Tetragonal Cs2MoOI5 from first principles

Cs2MoOI5 was derived from Cs2MoOCl5 (I4mm) by replacing Cl by I.

We optimised the atoms and lattice with plane-wave HSE06 in our DFT code, keeping the symmetry. We then ran PBEsol+U (VASP; U = 3.5 eV on Mo d) on the result. For comparison we relaxed it with r2SCAN (our DFT code).

Computing times, on virtual CPUs of a shared Intel Xeon server
Method | k-points | One run
HSE06 (our DFT code) | 3×3×3 | 4.5 min on 4 CPUs
r2SCAN (our DFT code) | 5×5×5 | 3.3 min on 4 CPUs
PBEsol+U (VASP) | 5×5×5 | not given
TASK (VASP) | 5×5×5 | not given
r2SCAN (our DFT code, second run) | 5×5×5 | 2.4 min on 2 CPUs
SCAN0 (VASP) | 3×3×3 | not given
One run is the wall time to compute the 9-atom cell from scratch, at fixed geometry with those k-points, plus any analysis of its bands, orbitals and charges, which differs between methods. Semilocal runs correct the energies, forces and stresses of HSE06 (our DFT code) for a coarse k-mesh, and a single run's time leaves them out.

Spin-orbit coupling is left out of the properties listed below, though the crystal holds I. The formation energy's elemental references include the I2 molecule. The HSE06 k-mesh is coarse, which can put its gap about 0.05 eV off. Bulk Cs2MoOI5 was computed with parallel spins. At its relaxed geometry under PBEsol, the lower of two antiparallel starts ends about 20 meV per magnetic atom lower, so the moment, gap and stability given are not the ground state's.

Property | HSE06 | r2SCAN | PBEsol+U
Band gap (eV) | 1.64 | 0.97 | 1.34
Formation energy (eV/atom) | −1.249 | −1.371 | n/a
Spin moment per atom (μB) | 0.11 | 0.11 | 0.11
Volume per atom (Å³) | 44.34 | 43.09 | n/a

SCAN0 typically makes a semiconductor's gap 0.7 eV too wide. The hybrid SCAN0 in the program VASP disagrees on the band gap, giving 2.70 eV. Local-orbital LDA in the program CP2K disagrees on the band gap, giving 0.27 eV. PBEsol+DMFT in the program w2dynamics has no result, as its self-consistent loop didn't settle.

At 0 K, HSE06 finds a vibration that is very soft or unstable.

The crystal is tetragonal (I4mm). Its primitive cell in extended XYZ format, in Å:
9
Lattice="-4.1542 4.1542 5.781 4.1542 -4.1542 5.781 4.1542 4.1542 -5.781" pbc="T T T"
O 0 0 0.968
I 0 0 5.649
I 1.954 1.954 2.862
I -1.954 1.954 2.862
I 2.2 2.2 -2.919
I 1.954 -1.954 2.862
Mo 0 0 2.62
Cs 4.154 0 5.764
Cs 0 4.154 5.764